Relaxed structures: Ba2Pd6SnSb

One point defect at a time was put into Ba2Pd6SnSb: Pd vacancy (site 1 of 2); Ba vacancy. The perfect cell has 30 atoms. Its lattice was held, and the atoms relaxed.

Ba2Pd6SnSb (C2/m), relaxed in r2SCAN:
{"group": "C2/m", "cell": {"a": 12.924, "b": 5.769, "c": 8.763, "beta": 132.63}, "sites": [["Ba", "4i", 0.2496, 0, 0.7909], ["Pd", "4i", 0.2487, 0, 0.3881], ["Pd", "8j", 0.026, 0.2471, 0.2774], ["Sb", "2d", 0, 0.5, 0.5], ["Sn", "2a", 0, 0, 0]]}

Ba2Pd6SnSb (C2/m), relaxed in PBEsol:
{"group": "C2/m", "cell": {"a": 12.786, "b": 5.676, "c": 8.742, "beta": 132.88}, "sites": [["Ba", "4i", 0.25, 0, 0.7894], ["Pd", "4i", 0.2489, 0, 0.3945], ["Pd", "8j", 0.0223, 0.2477, 0.2739], ["Sb", "2d", 0, 0.5, 0.5], ["Sn", "2a", 0, 0, 0]]}

A neutral Pd vacancy (site 1 of 2) in Ba2Pd6SnSb (C2/m), 30-atom cell, relaxed in r2SCAN:
29
Lattice="-5.9255 0 6.4556 6.9984 0 6.4375 -6.4619 8.6528 0.0091" pbc="T T T"
Ba -4.524 5.829 1.432
Pd -1.272 1.403 1.79
Sb -2.951 2.871 3.21
Pd -0.383 2.934 3.95
Pd -6.845 5.719 3.959
Pd 1.828 1.433 4.62
Pd -4.634 7.22 4.629
Pd -4.598 1.427 4.693
Pd -4.609 4.328 4.663
Ba -1.393 0 5.035
Ba -1.489 5.776 5.125
Sn 6.962 0 6.419
Sn 0.558 2.879 6.434
Sn -5.904 5.773 6.443
Ba 2.536 0 7.795
Ba -3.988 2.823 7.878
Pd -0.778 1.457 8.206
Pd -0.772 4.298 8.226
Pd -7.234 4.355 8.235
Pd -7.239 7.195 8.215
Pd -0.735 7.249 8.236
Pd 1.452 2.861 8.948
Pd -5.01 5.791 8.958
Sb -2.404 0 9.688
Sb -2.414 5.782 9.657
Pd 0.172 0 10.373
Pd -4.073 4.325 11.109
Pd -4.061 7.225 11.14
Ba -0.952 2.876 11.572

A neutral Pd vacancy (site 1 of 2) in Ba2Pd6SnSb (C2/m), 30-atom cell, relaxed in PBEsol:
29
Lattice="-5.9007 0 6.4507 6.8849 0 6.3553 -6.3928 8.5143 0.0477" pbc="T T T"
Ba -4.494 5.726 1.457
Pd -1.279 1.385 1.779
Sb 3.466 0 3.198
Sb -2.941 2.82 3.206
Pd -0.378 2.91 3.897
Pd -6.771 5.605 3.945
Pd 1.793 1.411 4.582
Pd -4.6 7.103 4.63
Pd -4.55 1.406 4.712
Pd -4.558 4.254 4.684
Ba -1.386 0 4.993
Ba -1.494 5.686 5.098
Sn 6.852 0 6.34
Sn 0.514 2.83 6.394
Sn -5.879 5.684 6.441
Ba 2.447 0 7.742
Ba -4.002 2.788 7.86
Pd -0.849 1.428 8.138
Pd -0.844 4.23 8.158
Pd -7.237 4.284 8.205
Pd -7.242 7.086 8.186
Pd -0.787 7.129 8.182
Pd 1.344 2.815 8.928
Pd -5.049 5.699 8.976
Sb -2.449 5.694 9.609
Pd 0.14 0 10.272
Pd -4.066 4.26 11.087
Pd -4.058 7.108 11.115
Ba -1.002 2.829 11.501

A neutral Ba vacancy in Ba2Pd6SnSb (C2/m), 30-atom cell, relaxed in r2SCAN:
29
Lattice="-5.9255 0 6.4556 6.9984 0 6.4375 -6.4619 8.6528 0.0091" pbc="T T T"
Sn -0.003 0 0.012
Ba -4.386 5.822 1.258
Pd -1.327 1.413 1.79
Pd -1.258 4.296 1.819
Pd 0.873 0 2.533
Sb -2.95 2.859 3.281
Pd -0.406 2.773 3.98
Pd -6.868 5.88 3.989
Pd -4.701 1.449 4.631
Pd 1.81 4.263 4.603
Pd -4.652 4.39 4.613
Pd 1.868 1.459 4.658
Pd -4.594 7.194 4.667
Ba -1.445 5.75 5.096
Sn 0.489 2.844 6.438
Sn -5.973 5.809 6.447
Ba -3.849 2.831 7.704
Ba 2.538 0 7.789
Pd -0.791 7.24 8.236
Pd -0.722 4.357 8.266
Pd -0.75 1.531 8.351
Pd -7.212 7.122 8.36
Pd 1.507 2.932 8.891
Pd -4.955 5.721 8.9
Sb -2.445 0 9.65
Sb -2.413 5.794 9.728
Pd 0.111 0 10.433
Pd -4.165 7.204 11.077
Ba -0.909 2.903 11.543

A neutral Ba vacancy in Ba2Pd6SnSb (C2/m), 30-atom cell, relaxed in PBEsol:
29
Lattice="-5.9007 0 6.4507 6.8849 0 6.3553 -6.3928 8.5143 0.0477" pbc="T T T"
Sn 0.013 0 0.017
Ba -4.381 5.704 1.312
Pd -1.352 1.398 1.749
Pd -1.291 4.229 1.788
Pd 0.804 0 2.568
Sb -2.927 2.802 3.286
Pd -0.373 2.734 3.896
Pd -6.766 5.78 3.943
Pd 1.859 1.433 4.641
Pd -4.596 4.309 4.641
Pd -4.653 1.433 4.657
Pd -4.534 7.081 4.689
Ba -1.442 5.662 5.057
Sn 0.435 2.79 6.385
Sn -5.958 5.725 6.432
Ba 2.45 0 7.736
Ba -3.888 2.811 7.715
Pd -0.798 4.286 8.191
Pd -0.86 7.116 8.152
Pd -0.82 1.497 8.278
Pd -7.213 7.018 8.326
Pd 1.403 2.882 8.867
Pd -4.99 5.633 8.915
Sb -2.482 0 9.593
Sb -2.434 5.712 9.689
Pd 0.081 0 10.329
Pd -4.104 4.205 11.044
Pd -4.161 7.081 11.06
Ba -0.95 2.852 11.46
